Relaxed structures: BeO

Biaxial strain was applied to BeO in the (0001) plane. Positive strain is tensile. The atoms and the rest of the lattice relaxed, so that the only stress is the imposed one.

BeO (P63mc), +0.5% biaxial strain in the (0001) plane, relaxed in PBEsol (VASP):
{"group": "P6_3mc", "cell": {"a": 2.71, "c": 4.369}, "sites": [["Be", "2b", "1/3", "2/3", 0.5005], ["O", "2b", "1/3", "2/3", 0.122]]}

BeO (P63mc), +1% biaxial strain in the (0001) plane, relaxed in PBEsol (VASP):
{"group": "P6_3mc", "cell": {"a": 2.723, "c": 4.361}, "sites": [["Be", "2b", "1/3", "2/3", 0.5009], ["O", "2b", "1/3", "2/3", 0.1216]]}

BeO (P63mc), +1% biaxial strain in the (0001) plane, other dimensions held, relaxed in PBEsol (VASP):
{"group": "P6_3mc", "cell": {"a": 2.723, "c": 4.378}, "sites": [["Be", "2b", "1/3", "2/3", 0.5007], ["O", "2b", "1/3", "2/3", 0.1218]]}
